Relaxed structures: In3GaP4

The amount of Sn in In3GaP4 was varied, by putting it in place of one In atom (site 1 of 2) in cells of 32 and 16 atoms. In each cell the atoms and the lattice relaxed.

Sn substituting for In (site 1 of 2) in In3GaP4 (Amm2), 8.33% Sn, relaxed in PBEsol (VASP):
{"group": "Imm2", "cell": {"a": 8.237, "b": 16.325, "c": 11.511}, "sites": [["Ga", "2a", 0, 0, 0.498], ["Ga", "2b", 0, 0.5, 0.4949], ["Ga", "4d", 0, 0.2497, 0.4987], ["In", "2b", 0, 0.5, 0.001], ["In", "4d", 0, 0.2501, 0.0038], ["In", "8e", 0.2484, 0.376, 0.2499], ["In", "8e", 0.2493, 0.1257, 0.2502], ["P", "4c", 0.2301, 0.5, 0.619], ["P", "4c", 0.2381, 0, 0.6181], ["P", "4d", 0, 0.1234, 0.8767], ["P", "4d", 0, 0.1248, 0.3838], ["P", "4d", 0, 0.3744, 0.8749], ["P", "4d", 0, 0.3745, 0.3838], ["P", "8e", 0.2372, 0.2495, 0.6196], ["Sn", "2a", 0, 0, 0.0098]]}

Sn substituting for In (site 1 of 2) in In3GaP4 (Amm2), 16.7% Sn, relaxed in PBEsol (VASP):
16
Lattice="8.1684 0 0 0 -8.2549 0 -4.0842 4.1274 -5.7801" pbc="T T T"
Ga 0 0 -5.765
Ga 4.084 0 -5.734
P -2.037 0 -4.444
P 2.037 0 -4.444
P -2.045 -4.127 -4.33
P 2.045 -4.127 -4.33
In 2.064 -2.039 -2.891
In 6.105 -2.039 -2.891
In 2.064 2.039 -2.891
In 6.105 2.039 -2.891
P 4.084 -6.089 -1.366
P 0 -6.044 -1.394
P 0 -2.211 -1.394
P 4.084 -2.166 -1.366
Sn 0 0 -0.067
In 4.084 0 -0.043
